Relaxed structures: La6Ge2Te3S

One point defect at a time was put into La6Ge2Te3S: La vacancy (next to 3 Ge and 3 Te); La vacancy (next to 1 Ge, 2 S and 3 Te); La interstitial. The perfect cell has 36 atoms. Its lattice was held, and the atoms relaxed.

La6Ge2Te3S (P-1), relaxed in r2SCAN:
{"group": "P-1", "cell": {"a": 4.452, "b": 9.036, "c": 10.086, "alpha": 104.55, "beta": 102.75, "gamma": 90.0}, "sites": [["Ge", "2i", 0.3356, 0.1716, 0.6713], ["La", "2i", 0.1609, 0.5979, 0.3218], ["La", "2i", 0.1724, 0.0681, 0.3447], ["La", "2i", 0.4934, 0.265, 0.9864], ["S", "1c", 0, 0.5, 0], ["Te", "1a", 0, 0, 0], ["Te", "2i", 0.334, 0.6665, 0.6681]]}

La6Ge2Te3S (P-1), relaxed in PBEsol:
{"group": "P-1", "cell": {"a": 4.383, "b": 8.884, "c": 9.927, "alpha": 75.36, "beta": 77.25, "gamma": 90.0}, "sites": [["Ge", "2i", 0.3355, 0.1717, 0.3288], ["La", "2i", 0.16, 0.5946, 0.6799], ["La", "2i", 0.1719, 0.0694, 0.6564], ["La", "2i", 0.4949, 0.2667, 0.0105], ["S", "1c", 0, 0.5, 0], ["Te", "1a", 0, 0, 0], ["Te", "2i", 0.333, 0.6669, 0.334]]}

A neutral La vacancy (next to 3 Ge and 3 Te) in La6Ge2Te3S (P-1), 36-atom cell, relaxed in r2SCAN:
35
Lattice="2.3305 4.4518 -8.7305 -9.8369 -2.2259 -0.0035 -2.3305 8.9036 8.7305" pbc="T T T"
La 1.59 6.656 -6.461
Te -5.048 4.431 -5.854
La -1.818 4.418 -5.239
S 1.158 4.47 -4.366
La -5.699 2.231 -3.551
La -5.708 6.657 -3.549
Te -2.47 2.221 -2.885
Te -2.474 6.681 -2.901
La -9.054 -0.019 -2.26
La -9.077 4.454 -2.313
Ge -6.209 0.08 -1.577
Ge -6.21 8.826 -1.59
Ge -6.216 4.451 -1.499
La -3.277 -0.047 -0.561
La -3.25 4.456 -0.593
La -3.296 8.944 -0.563
Te -0.004 0.009 0.002
Te -0.018 4.465 0.001
Te -0.025 8.891 -0.006
La -6.627 2.194 0.577
La -6.623 6.718 0.586
Ge -3.648 2.22 1.506
Ge -3.637 6.685 1.505
Ge -3.496 11.123 1.57
La -0.756 6.68 2.318
La -0.672 11.158 2.293
Te -7.354 4.467 2.888
Te -7.338 8.892 2.914
La -4.117 4.447 3.509
La -4.131 8.938 3.504
S -1.179 4.444 4.354
S -10.994 6.67 4.386
La -8.061 6.69 5.263
Te -4.807 6.676 5.826
La -11.388 4.47 6.474

A neutral La vacancy (next to 3 Ge and 3 Te) in La6Ge2Te3S (P-1), 36-atom cell, relaxed in PBEsol:
35
Lattice="2.2992 4.3828 -8.5812 -9.6817 -2.1914 0.0027 -2.2992 8.7656 8.5812" pbc="T T T"
Te -7.353 2.199 -8.568
La 1.59 6.554 -6.324
Te -4.942 4.339 -5.754
La -1.772 4.36 -5.102
S 1.142 4.392 -4.285
La -5.623 2.187 -3.495
La -5.626 6.554 -3.506
Te -2.456 2.182 -2.828
Te -2.458 6.58 -2.842
La -8.962 4.383 -2.278
La -8.952 -0.021 -2.241
Ge -6.113 8.722 -1.556
Ge -6.106 0.041 -1.523
Ge -6.117 4.382 -1.464
La -3.187 -0.036 -0.561
La -3.181 4.384 -0.586
La -3.215 8.799 -0.569
Te -0.015 4.39 0.003
Te -0.024 8.758 -0.006
La -6.535 2.163 0.594
La -6.533 6.609 0.594
Ge -3.594 2.182 1.486
Ge -3.585 6.583 1.479
Ge -3.471 10.952 1.539
La -0.72 6.577 2.292
La -0.658 10.98 2.268
Te -7.217 4.393 2.839
Te -7.208 8.803 2.825
La -4.04 4.382 3.483
La -4.057 8.786 3.483
S -1.156 4.376 4.285
S -10.826 6.572 4.307
La -7.938 6.593 5.104
Te -4.762 6.573 5.731
La -11.256 4.403 6.335

A neutral La vacancy (next to 1 Ge, 2 S and 3 Te) in La6Ge2Te3S (P-1), 36-atom cell, relaxed in r2SCAN:
35
Lattice="2.3305 4.4518 -8.7305 -9.8369 -2.2259 -0.0035 -2.3305 8.9036 8.7305" pbc="T T T"
La 1.596 6.629 -6.441
Te -5.011 4.465 -5.819
La -1.724 4.418 -5.256
S -8.664 6.669 -4.373
S -8.702 2.395 -4.246
La -5.751 2.214 -3.555
La -5.718 6.681 -3.504
Te -2.491 2.228 -2.929
Te -2.479 6.676 -2.926
La -9.073 -0.009 -2.396
La -9.092 4.5 -2.242
La -9.109 8.869 -2.232
Ge -6.219 0.006 -1.542
Ge -6.187 4.452 -1.497
Ge -6.198 8.892 -1.516
La -3.219 -0.041 -0.6
La -3.215 4.456 -0.609
La -3.205 8.94 -0.582
Te 0.001 0.049 -0.061
Te -9.826 2.206 -0.004
Te -9.835 6.697 0.058
La -6.592 2.219 0.575
La -6.606 6.692 0.621
La -6.651 11.113 0.606
Ge -3.778 11.139 1.447
Ge -3.609 2.218 1.485
Ge -3.605 6.678 1.492
La -0.733 6.709 2.311
Te -7.337 4.437 2.9
Te -7.353 8.897 2.913
La -4.094 4.444 3.496
La -4.087 8.942 3.475
S -1.203 8.737 4.5
La -8.094 6.681 5.172
Te -4.824 6.675 5.787

A neutral La vacancy (next to 1 Ge, 2 S and 3 Te) in La6Ge2Te3S (P-1), 36-atom cell, relaxed in PBEsol:
35
Lattice="2.2992 4.3828 -8.5812 -9.6817 -2.1914 0.0027 -2.2992 8.7656 8.5812" pbc="T T T"
La 1.602 6.534 -6.31
Te -4.903 4.391 -5.72
La -1.689 4.362 -5.127
S -8.525 6.564 -4.29
S -8.562 2.348 -4.168
La -5.666 2.183 -3.512
La -5.633 6.575 -3.471
Te -2.469 2.191 -2.878
Te -2.453 6.572 -2.87
La -8.953 -0.012 -2.359
La -8.973 4.439 -2.202
Ge -6.114 0.004 -1.508
Ge -6.087 4.383 -1.467
Ge -6.094 8.756 -1.487
La -3.15 -0.027 -0.607
La -3.148 4.384 -0.609
La -3.137 8.791 -0.591
Te 0.005 0.032 -0.042
Te -9.669 2.168 -0.002
Te -9.684 6.618 0.09
La -6.502 2.183 0.584
La -6.514 6.587 0.621
La -6.547 10.944 0.606
Ge -3.694 10.967 1.43
Ge -3.552 2.182 1.462
Ge -3.551 6.574 1.465
La -0.698 6.594 2.285
Te -7.204 4.37 2.85
Te -7.25 8.764 2.854
La -4.027 8.788 3.446
La -4.024 4.376 3.465
S -1.189 8.617 4.41
La -7.976 6.576 5.06
Te -4.77 6.573 5.692
La -11.286 4.345 6.375

A neutral La interstitial in La6Ge2Te3S (P-1), 36-atom cell, relaxed in r2SCAN:
37
Lattice="2.3305 4.4518 -8.7305 -9.8369 -2.2259 -0.0035 -2.3305 8.9036 8.7305" pbc="T T T"
La 1.472 6.72 -6.263
Te -4.926 4.453 -5.647
La -1.72 4.425 -5.205
S 1.168 4.511 -4.398
La -5.797 2.222 -3.51
La -5.736 6.712 -3.511
Te -2.565 2.22 -2.902
Te -2.496 6.681 -2.922
La 0.647 2.221 -2.7
La -9.094 4.5 -2.353
Ge -6.077 -0.009 -1.609
Ge -6.21 4.505 -1.523
Ge -6.178 8.863 -1.503
La -3.279 -0.004 -0.569
La -3.287 4.468 -0.606
La -3.199 8.888 -0.595
Te -0.132 4.635 -0.037
Te -9.828 6.676 0.014
Te -0.129 13.156 0.016
La -8.197 -0.008 0.204
La -6.456 2.423 0.597
La -6.602 6.686 0.607
La -6.417 10.929 0.631
Ge -3.631 2.252 1.514
Ge -3.645 6.684 1.504
Ge -3.588 11.098 1.491
La -0.775 6.708 2.349
La -0.741 11.06 2.409
Te -7.35 4.483 2.926
Te -7.326 8.869 2.943
La -4.112 4.481 3.531
La -4.086 8.899 3.537
S -1.182 4.495 4.385
S -10.997 6.583 4.356
La -8.091 6.648 5.223
Te -4.83 6.68 5.833
La -11.413 4.422 6.404

A neutral La interstitial in La6Ge2Te3S (P-1), 36-atom cell, relaxed in PBEsol:
37
Lattice="2.2992 4.3828 -8.5812 -9.6817 -2.1914 0.0027 -2.2992 8.7656 8.5812" pbc="T T T"
La 1.495 6.614 -6.159
Te -4.804 4.389 -5.54
La -1.674 4.372 -5.084
S 1.155 4.424 -4.323
La -5.713 2.192 -3.476
La -5.66 6.615 -3.479
Te -2.549 2.185 -2.858
Te -2.482 6.58 -2.867
La 0.61 2.184 -2.623
La -8.978 4.439 -2.337
Ge -5.968 -0.007 -1.581
Ge -6.118 4.435 -1.502
Ge -6.087 8.727 -1.467
La -3.202 -0.001 -0.563
La -3.232 4.396 -0.611
La -3.147 8.752 -0.591
Te -0.129 4.575 -0.054
Te -9.679 6.569 0.014
Te -0.111 12.937 0.009
La -8.061 -0.004 0.214
La -6.375 2.379 0.606
La -6.517 6.581 0.61
La -6.338 10.773 0.647
Ge -3.565 2.217 1.487
Ge -3.591 6.576 1.476
Ge -3.52 10.932 1.484
La -0.738 6.602 2.321
La -0.694 10.88 2.374
Te -7.217 4.422 2.88
Te -7.194 8.723 2.908
La -4.04 4.41 3.5
La -4.022 8.748 3.505
S -1.164 4.423 4.295
S -1.153 8.685 4.288
La -7.98 6.538 5.118
Te -4.785 6.576 5.744
La -11.268 4.343 6.274
